Relaxed structures: La4Y2Ge3Se3

The La and Y atoms of La4Y2Ge3Se3 were arranged in different patterns on the sites that they share. All patterns used one cell of 12 atoms with 6 of these sites, and the atoms and the lattice relaxed.

La4Y2Ge3Se3 (P-1), relaxed in PBEsol:
{"group": "P-1", "cell": {"a": 7.342, "b": 7.352, "c": 7.368, "alpha": 80.4, "beta": 70.6, "gamma": 60.08}, "sites": [["Ge", "1c", 0, 0.5, 0], ["Ge", "2i", 0.3216, 0.8384, 0.0014], ["La", "2i", 0.2546, 0.4946, 0.2449], ["La", "2i", 0.4155, 0.1656, 0.7552], ["Se", "1h", 0.5, 0.5, 0.5], ["Se", "2i", 0.1556, 0.1573, 0.5012], ["Y", "2i", 0.0799, 0.8308, 0.7624]]}

La4Y2Ge3Se3 (Cm), relaxed in PBEsol:
{"group": "Cm", "cell": {"a": 7.347, "b": 12.727, "c": 7.368, "beta": 109.44}, "sites": [["Ge", "2a", 0.3303, 0, 0.99], ["Ge", "4b", 0.3393, 0.3307, 0.9923], ["La", "2a", 0.0864, 0, 0.2418], ["La", "2a", 0.09, 0.5, 0.7521], ["La", "4b", 0.0865, 0.3352, 0.2417], ["Se", "2a", 0.3531, 0.5, 0.511], ["Se", "4b", 0.337, 0.1717, 0.5094], ["Y", "4b", 0.092, 0.1674, 0.7592]]}
